Relaxed structures: HfTaSnTe6

A uniaxial stress strained HfTaSnTe6 along [11-20]. Positive strain is tensile. The atoms and the rest of the lattice relaxed, so that the only stress is the imposed one.

HfTaSnTe6 (P3m1), +1% uniaxial strain along [11-20], relaxed in r2SCAN+D3(BJ) (VASP):
{"group": "Cm", "cell": {"a": 6.788, "b": 3.97, "c": 20.264, "beta": 90.34}, "sites": [["Hf", "2a", 0.0008, 0, 0.6635], ["Sn", "2a", 0.5, 0.5, 0.0024], ["Ta", "2a", 0.4993, 0.5, 0.3341], ["Te", "2a", 0.1661, 0.5, 0.4176], ["Te", "2a", 0.1665, 0.5, 0.0917], ["Te", "2a", 0.1678, 0.5, 0.7499], ["Te", "2a", 0.3322, 0, 0.2506], ["Te", "2a", 0.3334, 0, 0.9133], ["Te", "2a", 0.3338, 0, 0.5769]]}

HfTaSnTe6 (P3m1), +1% uniaxial strain along [11-20], relaxed in rev-vdW-DF2 (VASP):
{"group": "Cm", "cell": {"a": 6.74, "b": 3.942, "c": 20.194, "beta": 90.41}, "sites": [["Hf", "2a", 0.0006, 0, 0.6629], ["Sn", "2a", 0.0003, 0, 0.0023], ["Ta", "2a", 0.4992, 0.5, 0.3348], ["Te", "2a", 0.1662, 0.5, 0.4201], ["Te", "2a", 0.167, 0.5, 0.0956], ["Te", "2a", 0.1679, 0.5, 0.7512], ["Te", "2a", 0.3319, 0, 0.2493], ["Te", "2a", 0.3334, 0, 0.5744], ["Te", "2a", 0.3336, 0, 0.9093]]}

HfTaSnTe6 (P3m1), +2% uniaxial strain along [11-20], relaxed in r2SCAN+D3(BJ) (VASP):
{"group": "Cm", "cell": {"a": 6.77, "b": 4.009, "c": 20.214, "beta": 90.63}, "sites": [["Hf", "2a", 0.0014, 0, 0.6635], ["Sn", "2a", 0.0001, 0, 0.0025], ["Ta", "2a", 0.4988, 0.5, 0.334], ["Te", "2a", 0.1657, 0.5, 0.4174], ["Te", "2a", 0.1664, 0.5, 0.0918], ["Te", "2a", 0.1684, 0.5, 0.7498], ["Te", "2a", 0.3314, 0, 0.2506], ["Te", "2a", 0.3337, 0, 0.9135], ["Te", "2a", 0.3342, 0, 0.5769]]}

HfTaSnTe6 (P3m1), +2% uniaxial strain along [11-20], relaxed in rev-vdW-DF2 (VASP):
{"group": "Cm", "cell": {"a": 6.722, "b": 3.981, "c": 20.136, "beta": 90.82}, "sites": [["Hf", "2a", 0.0013, 0, 0.6629], ["Sn", "2a", 0.0005, 0, 0.0024], ["Ta", "2a", 0.4983, 0.5, 0.3347], ["Te", "2a", 0.1658, 0.5, 0.42], ["Te", "2a", 0.1673, 0.5, 0.0957], ["Te", "2a", 0.1691, 0.5, 0.7511], ["Te", "2a", 0.3304, 0, 0.2493], ["Te", "2a", 0.3334, 0, 0.5744], ["Te", "2a", 0.3339, 0, 0.9095]]}

HfTaSnTe6 (P3m1), +3% uniaxial strain along [11-20], relaxed in r2SCAN+D3(BJ) (VASP):
{"group": "Cm", "cell": {"a": 6.753, "b": 4.048, "c": 20.162, "beta": 90.95}, "sites": [["Hf", "2a", 0.0024, 0, 0.6634], ["Sn", "2a", 0.0002, 0, 0.0026], ["Ta", "2a", 0.4978, 0.5, 0.334], ["Te", "2a", 0.165, 0.5, 0.4173], ["Te", "2a", 0.1665, 0.5, 0.0919], ["Te", "2a", 0.1696, 0.5, 0.7496], ["Te", "2a", 0.3299, 0, 0.2506], ["Te", "2a", 0.3338, 0, 0.9136], ["Te", "2a", 0.3348, 0, 0.577]]}

HfTaSnTe6 (P3m1), +3% uniaxial strain along [11-20], relaxed in rev-vdW-DF2 (VASP):
{"group": "Cm", "cell": {"a": 6.703, "b": 4.02, "c": 20.071, "beta": 91.32}, "sites": [["Hf", "2a", 0.0034, 0, 0.6629], ["Sn", "2a", 0.0007, 0, 0.0025], ["Ta", "2a", 0.4962, 0.5, 0.3347], ["Te", "2a", 0.1645, 0.5, 0.4199], ["Te", "2a", 0.1676, 0.5, 0.0957], ["Te", "2a", 0.1722, 0.5, 0.7511], ["Te", "2a", 0.3271, 0, 0.2493], ["Te", "2a", 0.334, 0, 0.9097], ["Te", "2a", 0.3344, 0, 0.5743]]}

HfTaSnTe6 (P3m1), +3% uniaxial strain along [11-20], other dimensions held, relaxed in r2SCAN+D3(BJ) (VASP):
{"group": "Cm", "cell": {"a": 6.808, "b": 4.048, "c": 20.309, "beta": 90.0}, "sites": [["Hf", "2a", 0.4988, 0.5, 0.3367], ["Sn", "2a", 0.0005, 0, 0.9973], ["Ta", "2a", 0.0007, 0, 0.666], ["Te", "2a", 0.1629, 0.5, 0.2514], ["Te", "2a", 0.1647, 0.5, 0.9089], ["Te", "2a", 0.1651, 0.5, 0.5835], ["Te", "2a", 0.3347, 0, 0.4223], ["Te", "2a", 0.3362, 0, 0.7485], ["Te", "2a", 0.3364, 0, 0.0854]]}

HfTaSnTe6 (P3m1), +3% uniaxial strain along [11-20], other dimensions held, relaxed in rev-vdW-DF2 (VASP):
{"group": "Cm", "cell": {"a": 6.76, "b": 4.02, "c": 20.245, "beta": 90.0}, "sites": [["Hf", "2a", 0.498, 0.5, 0.3373], ["Sn", "2a", 0.0017, 0, 0.9973], ["Ta", "2a", 0.0002, 0, 0.6653], ["Te", "2a", 0.1618, 0.5, 0.2501], ["Te", "2a", 0.1643, 0.5, 0.5811], ["Te", "2a", 0.1656, 0.5, 0.9053], ["Te", "2a", 0.3338, 0, 0.4249], ["Te", "2a", 0.3364, 0, 0.7497], ["Te", "2a", 0.3381, 0, 0.089]]}
